Crystal record: ZnCo4O7 (C2/c)

The starting structure is that of CdAl4O7 (C2/c), with Al replaced by Co, and Cd replaced by Zn.

VASP relaxed the atoms and the lattice in PBE+U, with PBE PAW potentials (O, Co, Zn), a 520 eV cutoff, Gaussian smearing of 0.05 eV, U = 3.32 eV on Co d and 3×3×5 k-points along the computed cell's own vectors. r2SCAN was run once at that geometry, with no U, from the same starting spins. The spins are collinear and spin–orbit coupling is left out, so no moment has an orbital part. An atom's moment is the part within a sphere round it, so the atoms' moments needn't add up to the cell's. In a test, such moments on V to Ni lay typically 0.2 to 0.4 μB from measured ordered moments. In a test, a search of spin orders like the one below ended with antiparallel spins for three in four known antiferromagnets, and with parallel ones for seven in eight ferromagnets.

Computing times, on virtual CPUs of a shared server
Method | k-points | Work | Runs | Total CPU time
PBE+U (VASP) | 3×3×5 | 1 cell of 24 atoms, relaxed | 32 | 56 h
r2SCAN (VASP) | 3×3×5 | 1 cell of 24 atoms, fixed geometry | 1 | 2.3 h
A total includes any relaxation, mostly from another method's geometry, and further runs for band edges, spin states, other properties or references, whose cells and meshes can differ.

The PBE+U formation energy is against the pure elements, each relaxed by the same method but with no U on Co. It includes the fitted corrections of Wang et al. (2021) that the Materials Project uses: −0.687 eV for each O and −1.638 eV for each Co. In a test on known compounds, such values lay typically 0.05 eV per atom from measured enthalpies, and over 0.18 in one case of ten. It doesn't show whether the crystal is stable against other compounds.

Net spin moment of the 24-atom cell: PBE+U gives 0.00 μB, r2SCAN gives 0.00 μB
Formation energy: PBE+U gives −1.290 eV/atom
Volume: PBE+U gives 12.52 Å³ per atom

In PBE+U the state given has antiparallel spins that cancel, and a gap at the computed k-points. Its spins started with sizes of 4 μB on Co. The crystal was first relaxed from a start with parallel spins, and two other patterns of signs were then tried at that geometry. The lower lay 144 meV per atom of Co below the first state, so it was relaxed in its turn and is the one given. The first had parallel spins, with a net moment of 24.00 μB for this cell. An order that wasn't tried may lie lower. The relaxation kept the symmetry of the atoms and their starting spins. Any distortions of under 0.02 Å were then averaged out.

The crystal is monoclinic (C2/c). Its 24-atom cell in POSCAR format:
ZnCo4O7
1.0
6.4068 -4.5057 -0.0765
6.4067 4.5059 -0.0763
-1.5304 -0.0001 5.2223
O Co Zn
14 8 2
Direct
0.445 0.555 0.25
0.555 0.445 0.75
0.0312 0.1865 0.647
0.8135 0.9688 0.853
0.9688 0.8135 0.353
0.1865 0.0312 0.147
0.8603 0.3397 0.1227
0.6603 0.1397 0.3773
0.1397 0.6603 0.8773
0.3397 0.8603 0.6227
0.7596 0.6324 0.5169
0.3676 0.2404 0.9831
0.2404 0.3676 0.4831
0.6324 0.7596 0.0169
0.0551 0.244 0.3574
0.756 0.9449 0.1426
0.9449 0.756 0.6426
0.244 0.0551 0.8574
0.6747 0.5528 0.155
0.4472 0.3253 0.345
0.3253 0.4472 0.845
0.5528 0.6747 0.655
0.2057 0.7943 0.25
0.7943 0.2057 0.75

Spin moments in μB, in the same order of atoms:
PBE+U: 0.00 0.00 0.10 −0.10 0.10 −0.10 −0.02 0.01 −0.02 0.01 0.18 −0.18 0.18 −0.18 2.91 −2.91 2.91 −2.91 −2.93 2.93 −2.93 2.93 0.00 0.00
r2SCAN: 0.00 0.00 0.12 −0.12 0.12 −0.12 0.00 0.00 0.00 0.00 0.21 −0.20 0.21 −0.20 2.82 −2.82 2.82 −2.82 −2.84 2.84 −2.84 2.84 0.00 0.00